Relaxed structures: LaAgW2O8

Biaxial strain was applied to LaAgW2O8 in the (001) plane. Positive strain is tensile. Indices refer to the conventional cell of the ordered crystal (C2/m). The atoms and the rest of the lattice relaxed, so that the only stress is the imposed one.

LaAgW2O8 (C2/m), -1% biaxial strain in the (001) plane, relaxed in PBEsol (VASP):
{"group": "C2/m", "cell": {"a": 10.195, "b": 11.023, "c": 7.333, "beta": 128.24}, "sites": [["Ag", "4i", 0.1956, 0.5, 0.5155], ["La", "4g", 0, 0.3031, 0], ["O", "4i", 0.0215, 0, 0.3378], ["O", "4i", 0.057, 0.5, 0.8529], ["O", "8j", 0.0541, 0.2603, 0.3654], ["O", "8j", 0.1784, 0.1257, 0.098], ["O", "8j", 0.2219, 0.12, 0.7597], ["W", "4h", 0, 0.1605, 0.5], ["W", "4i", 0.212, 0, 0.9765]]}

LaAgW2O8 (C2/m), -2% biaxial strain in the (001) plane, relaxed in PBEsol (VASP):
{"group": "C2/m", "cell": {"a": 10.092, "b": 10.911, "c": 7.338, "beta": 127.46}, "sites": [["Ag", "4i", 0.1903, 0.5, 0.5113], ["La", "4g", 0, 0.3047, 0], ["O", "4i", 0.0239, 0, 0.3386], ["O", "4i", 0.0608, 0.5, 0.86], ["O", "8j", 0.0559, 0.2639, 0.367], ["O", "8j", 0.1765, 0.1267, 0.0954], ["O", "8j", 0.2204, 0.1209, 0.7561], ["W", "4h", 0, 0.1625, 0.5], ["W", "4i", 0.2076, 0, 0.9707]]}

LaAgW2O8 (C2/m), -3% biaxial strain in the (001) plane, relaxed in PBEsol (VASP):
{"group": "C2/m", "cell": {"a": 9.989, "b": 10.8, "c": 7.347, "beta": 126.69}, "sites": [["Ag", "4i", 0.1858, 0.5, 0.507], ["La", "4g", 0, 0.3062, 0], ["O", "4i", 0.0264, 0, 0.3396], ["O", "4i", 0.0648, 0.5, 0.8671], ["O", "8j", 0.0576, 0.2675, 0.3684], ["O", "8j", 0.1748, 0.1277, 0.0929], ["O", "8j", 0.2189, 0.1219, 0.7525], ["W", "4h", 0, 0.1646, 0.5], ["W", "4i", 0.2031, 0, 0.9648]]}

LaAgW2O8 (C2/m), -3% biaxial strain in the (001) plane, other dimensions held, relaxed in PBEsol (VASP):
{"group": "C2/m", "cell": {"a": 9.99, "b": 10.8, "c": 7.249, "beta": 128.15}, "sites": [["Ag", "4i", 0.1869, 0.5, 0.5192], ["La", "4g", 0, 0.3054, 0], ["O", "4i", 0.0263, 0, 0.3374], ["O", "4i", 0.0564, 0.5, 0.8523], ["O", "8j", 0.0604, 0.2666, 0.3718], ["O", "8j", 0.1805, 0.1281, 0.107], ["O", "8j", 0.2214, 0.1202, 0.7622], ["W", "4h", 0, 0.164, 0.5], ["W", "4i", 0.2087, 0, 0.9778]]}
